Relaxed structures: As2O3

In As2O3, every As atom was replaced by P, Sb or Bi. Each began in the structure of As2O3, and the atoms and the lattice relaxed within its symmetry.

As2O3 (Fdd2), relaxed in r2SCAN:
{"group": "Fdd2", "cell": {"a": 4.871, "b": 17.013, "c": 8.989}, "sites": [["As", "16b", 0.0463, 0.3206, 0.4999], ["O", "8a", 0, 0, 0.3479], ["O", "16b", 0.0795, 0.3958, 0.6388]]}

P2O3 (Fdd2), relaxed in PBEsol:
{"group": "Fdd2", "cell": {"a": 5.208, "b": 16.586, "c": 8.351}, "sites": [["O", "8a", 0, 0, 0.3266], ["O", "16b", 0.1224, 0.3849, 0.656], ["P", "16b", 0.1114, 0.3285, 0.4934]]}

P2O3 (Fdd2), relaxed in r2SCAN:
{"group": "Fdd2", "cell": {"a": 5.0, "b": 16.445, "c": 8.43}, "sites": [["O", "8a", 0, 0, 0.3273], ["O", "16b", 0.1042, 0.3849, 0.6532], ["P", "16b", 0.0932, 0.3266, 0.4958]]}

Bi2O3 (Fdd2), unstable to distortion according to a learned potential, relaxed in r2SCAN (doubtful: it relaxed to a cell whose proportions differ from the given one's by over 8%):
{"group": "Fdd2", "cell": {"a": 3.922, "b": 21.677, "c": 11.487}, "sites": [["Bi", "16b", 0.0474, 0.1729, 0.0069], ["O", "8a", 0, 0, 0.3009], ["O", "16b", 0.0792, 0.3784, 0.6553]]}
